Relaxed structures: SnSSe

One point defect at a time was put into a sheet of SnSSe: Se-on-S antisite (site 2 of 3); Sn vacancy (next to 4 S and 2 Se); Sn vacancy (next to 2 S and 4 Se). The perfect cell has 27 atoms. Its lattice was held, and the atoms relaxed.

A sheet of SnSSe, relaxed in PBEsol (GPAW):
27
Lattice="8.4151 7.311 0 -10.5311 3.6549 0 0 0 16.2735" pbc="T T F"
Se -1.444 1.617 6.497
Se -8.383 4.07 6.523
Se 1.443 4.07 6.523
Se -2.149 5.272 6.497
Se 0.738 7.725 6.523
Se -2.854 8.928 6.497
S -4.923 2.841 6.726
S -5.628 6.497 6.726
S 4.198 6.497 6.726
Sn -0.709 3.655 8.095
Sn -1.415 7.31 8.095
Sn 8.411 7.31 8.095
Sn -3.508 1.219 8.159
Sn -7.02 2.437 8.156
Sn 2.806 2.437 8.156
Sn -4.213 4.874 8.159
Sn 2.101 6.092 8.156
Sn -4.918 8.529 8.159
S 0.667 2.024 9.555
S -2.767 3.257 9.584
S -0.038 5.68 9.555
S -3.473 6.913 9.584
S 6.353 6.913 9.584
S -0.744 9.335 9.555
Se -6.329 4.466 9.782
Se 3.497 4.466 9.782
Se 2.792 8.122 9.782

A neutral Se-on-S antisite (site 2 of 3) in a sheet of SnSSe, 27-atom cell, relaxed in PBEsol (GPAW):
27
Lattice="8.4151 7.311 0 -10.5311 3.6549 0 0 0 16.2735" pbc="T T F"
Se -1.434 1.619 6.504
Se -8.388 4.076 6.529
Se 1.44 4.062 6.529
Se -2.147 5.271 6.485
Se 0.74 7.726 6.511
Se -2.853 8.93 6.485
S -4.924 2.84 6.712
S -5.63 6.496 6.712
S 4.196 6.498 6.712
Sn -3.509 1.219 8.149
Sn -7.02 2.437 8.148
Sn -0.721 3.669 8.101
Sn -4.214 4.872 8.144
Sn 5.612 4.876 8.144
Sn 2.101 6.092 8.148
Sn -1.413 7.31 8.082
Sn -2.126 10.947 8.101
Sn -7.706 6.096 8.162
S -2.785 3.264 9.578
S -0.043 5.697 9.551
S -3.474 6.913 9.567
S 6.339 6.901 9.578
S -0.741 9.318 9.551
Se 0.665 2.024 9.725
Se -6.31 4.461 9.777
Se 3.512 4.477 9.777
Se 2.792 8.122 9.772

A neutral Sn vacancy (next to 4 S and 2 Se) in a sheet of SnSSe, 27-atom cell, relaxed in PBEsol (GPAW):
26
Lattice="8.4151 7.311 0 -10.5311 3.6549 0 0 0 16.2735" pbc="T T F"
Se -0.894 5.515 6.112
Se 1.904 4.175 6.345
Se 1.204 7.799 6.345
Se -1.411 1.642 6.406
Se -2.815 8.917 6.406
S -5.618 2.144 6.649
S -6.532 6.885 6.649
Se -8.337 4.078 6.84
S 4.343 6.525 6.757
Sn -0.866 3.684 8.042
Sn -1.549 7.224 8.042
Sn -3.498 1.214 8.15
Sn 5.62 4.883 8.15
Sn 8.36 7.3 8.056
Sn 2.149 6.102 8.194
Sn -7.022 2.574 8.692
Sn -7.676 5.964 8.692
S -3.04 3.413 9.136
S -3.668 6.667 9.136
S -0.044 5.679 9.5
S 0.513 2.154 9.564
S 6.397 6.922 9.587
S -0.839 9.157 9.564
Se 3.517 4.569 9.913
Se 2.849 8.033 9.913
Se -6.343 4.463 10.236

A neutral Sn vacancy (next to 2 S and 4 Se) in a sheet of SnSSe, 27-atom cell, relaxed in PBEsol (GPAW):
26
Lattice="8.4151 7.311 0 -10.5311 3.6549 0 0 0 16.2735" pbc="T T F"
Se 1.196 3.648 6.313
Se -8.596 5.098 6.276
Se 0.843 7.28 6.409
Se -2.578 9.098 6.393
Se -1.762 1.624 6.475
Se -2.311 5.136 6.55
S -5.414 6.683 6.653
S 4.171 6.422 6.794
S -5.288 2.986 6.963
Sn 0.13 0.292 7.927
Sn -1.383 7.217 7.917
Sn -4.675 8.566 8.018
Sn 2.225 5.388 8.137
Sn -0.962 3.589 8.228
Sn 1.522 9.025 8.168
Sn -4.458 5.103 8.323
Sn 4.907 8.425 8.333
S -0.502 9.528 9.328
S 0.006 5.62 9.479
S 6.52 6.843 9.522
S 0.353 2.086 9.625
S -3.223 7.053 9.587
S -3.079 3.309 9.676
Se 2.871 7.697 9.903
Se 3.871 4.192 9.975
Se -6.471 5.529 10.064
